Relaxed structures: HfTa2VS8

In HfTa2VS8, every Hf atom was replaced by Ti or Zr. Each began in the structure of HfTa2VS8, and the atoms and the lattice relaxed within its symmetry.

HfTa2VS8 (P2/m), spin-polarized, relaxed in rVV10:
{"group": "P2/m", "cell": {"a": 6.025, "b": 3.466, "c": 11.677, "beta": 90.14}, "sites": [["Hf", "1c", 0, 0, 0.5], ["S", "2m", 0.33, 0, 0.1252], ["S", "2m", 0.3402, 0, 0.6304], ["S", "2n", 0.1627, 0.5, 0.8788], ["S", "2n", 0.1741, 0.5, 0.3688], ["Ta", "1e", 0.5, 0.5, 0], ["Ta", "1h", 0.5, 0.5, 0.5], ["V", "1a", 0, 0, 0]]}

TiTa2VS8 (P2/m), spin-polarized, relaxed in rVV10:
{"group": "P2/m", "cell": {"a": 5.908, "b": 3.406, "c": 11.656, "beta": 90.01}, "sites": [["S", "2m", 0.3281, 0, 0.1279], ["S", "2m", 0.3303, 0, 0.6294], ["S", "2n", 0.161, 0.5, 0.8765], ["S", "2n", 0.1643, 0.5, 0.3737], ["Ta", "1e", 0.5, 0.5, 0], ["Ta", "1h", 0.5, 0.5, 0.5], ["Ti", "1c", 0, 0, 0.5], ["V", "1a", 0, 0, 0]]}

ZrTa2VS8 (P2/m), spin-polarized, relaxed in rVV10:
{"group": "P2/m", "cell": {"a": 6.042, "b": 3.474, "c": 11.669, "beta": 90.2}, "sites": [["S", "2m", 0.3304, 0, 0.1249], ["S", "2m", 0.3429, 0, 0.6308], ["S", "2n", 0.1627, 0.5, 0.879], ["S", "2n", 0.1769, 0.5, 0.3676], ["Ta", "1e", 0.5, 0.5, 0], ["Ta", "1h", 0.5, 0.5, 0.5], ["V", "1a", 0, 0, 0], ["Zr", "1c", 0, 0, 0.5]]}

TiTa2VS8 (P2/m), held on the lattice of HfTa2VS8, spin-polarized, relaxed in r2SCAN+D3(BJ):
{"group": "P2/m", "cell": {"a": 5.976, "b": 3.428, "c": 11.636, "beta": 90.01}, "sites": [["S", "2m", 0.3315, 0, 0.6255], ["S", "2m", 0.3325, 0, 0.1241], ["S", "2n", 0.1646, 0.5, 0.8798], ["S", "2n", 0.1657, 0.5, 0.3773], ["Ta", "1e", 0.5, 0.5, 0], ["Ta", "1h", 0.5, 0.5, 0.5], ["Ti", "1c", 0, 0, 0.5], ["V", "1a", 0, 0, 0]]}

TiTa2VS8 (P2/m), held on the lattice of HfTa2VS8, spin-polarized, relaxed in rVV10:
{"group": "P2/m", "cell": {"a": 6.025, "b": 3.466, "c": 11.677, "beta": 90.14}, "sites": [["S", "2m", 0.33, 0, 0.1255], ["S", "2m", 0.3317, 0, 0.6272], ["S", "2n", 0.1625, 0.5, 0.8788], ["S", "2n", 0.1647, 0.5, 0.3759], ["Ta", "1e", 0.5, 0.5, 0], ["Ta", "1h", 0.5, 0.5, 0.5], ["Ti", "1c", 0, 0, 0.5], ["V", "1a", 0, 0, 0]]}
